Crystal record: NaMg2As2 (R-3m)

This crystal was modelled from NaSn2As2 (R-3m) by replacing Sn by Mg.

Method
VASP relaxed the cell in rev-vdW-DF2, with PBE PAW potentials (Na_pv, Mg, As), a 450 eV cutoff, Gaussian smearing of 0.1 eV. A copy was also relaxed with r2SCAN+rVV10 (VASP).

Computing times, on virtual CPUs of a shared server
Method | k-points | One run
rev-vdW-DF2 (VASP) | 10×10×10 | 2 min on 1 CPU
r2SCAN+rVV10 (VASP) | 10×10×10 | 3.4 min on 4 CPUs
One run is the wall time to compute the 5-atom cell from scratch, at fixed geometry with those k-points, plus any analysis of its bands, orbitals and charges, which differs between methods.

The cell's proportions changed by 52% as it relaxed. A machine-learned potential finds that this structure, once disturbed, distorts and gains at least 191 meV per atom. The plasma energy is the unscreened one, from the bands' slopes on the Fermi surface, which was sampled on a fine grid of its own, and not on the k-mesh. It is not the plasmon's energy, which is shifted by transitions between bands. Among metals that have been measured, Drude fits to optical data mostly come within 10% of such values for simple and noble metals. They are up to about 40% lower for transition metals and their compounds, and lower still for strongly correlated ones. The mean over directions is a root mean square, and can be far from the value in any one direction: here the values in the basal plane and along c differ by a factor of up to 3.0. The product ρλ of resistivity and mean free path follows from the Fermi surface alone, which was sampled on a fine grid of its own, and not on the k-mesh. It assumes one mean free path λ for all electrons, and gives neither ρ nor λ by itself. The smaller it is, the less resistivity a thin film's or wire's surfaces add. As a guide to real films it is rough: among metals that have been measured, fits to resistivity against thickness match it for some, and are larger for most, at times tenfold. The mean over directions is a harmonic one, and can be far from the value in any one direction: here the values in the basal plane and along c differ by a factor of up to 5.4.

Structure
The crystal is trigonal (R-3m). Its primitive cell in POSCAR format:
NaMg2As2
1.0
2.2349 3.8709 0
-2.2349 3.8709 0
0 -2.5806 6.7478
Na As Mg
1 2 2
Direct
0 0 0
0.4193 0.4193 0.258
0.5807 0.5807 0.742
0.2314 0.2314 0.6941
0.7686 0.7686 0.3059

Properties
Method | Formation energy (eV/atom) | Volume per atom (Å³) | Drude plasma energy (mean over directions), in eV | Resistivity times mean free path, ρλ (mean over directions), in 10⁻¹⁶ Ω m²
rev-vdW-DF2 | −0.376 | 23.35 | 3.23 | 27.5
r2SCAN+rVV10 | −0.466 | 23.01 | n/a | n/a

It has no band gap in rev-vdW-DF2, and the states at the Fermi level are mainly As p.

Stability
At 0 K, rev-vdW-DF2 finds it unstable, with imaginary vibration at the zone centre (down to 53i cm⁻¹).